Relaxed structures: TiO2

Biaxial strain was applied to TiO2 in the (001) plane. Positive strain is tensile. The atoms and the rest of the lattice relaxed, so that the only stress is the imposed one.

TiO2 (Pnma), -1.5% biaxial strain in the (001) plane, relaxed in PBEsol (VASP):
{"group": "Pnma", "cell": {"a": 5.84, "b": 3.672, "c": 9.169}, "sites": [["O", "4c", 0.0581, 0.25, 0.4217], ["O", "4c", 0.2438, 0.25, 0.7365], ["Ti", "4c", 0.0124, 0.75, 0.3654]]}

TiO2 (Pnma), -3% biaxial strain in the (001) plane, relaxed in PBEsol (VASP):
{"group": "Pnma", "cell": {"a": 5.751, "b": 3.616, "c": 9.32}, "sites": [["O", "4c", 0.0706, 0.25, 0.4243], ["O", "4c", 0.2492, 0.25, 0.7315], ["Ti", "4c", 0.0129, 0.75, 0.366]]}

TiO2 (Pnma), -4.5% biaxial strain in the (001) plane, relaxed in PBEsol (VASP):
{"group": "Pnma", "cell": {"a": 5.663, "b": 3.56, "c": 9.459}, "sites": [["O", "4c", 0.0824, 0.25, 0.4268], ["O", "4c", 0.2474, 0.75, 0.228], ["Ti", "4c", 0.0147, 0.75, 0.3665]]}

TiO2 (Pnma), -4.5% biaxial strain in the (001) plane, other dimensions held, relaxed in PBEsol (VASP):
{"group": "Pnma", "cell": {"a": 5.663, "b": 3.56, "c": 9.002}, "sites": [["O", "4c", 0.0553, 0.25, 0.4158], ["O", "4c", 0.1781, 0.75, 0.2026], ["Ti", "4c", 0.0281, 0.25, 0.6372]]}
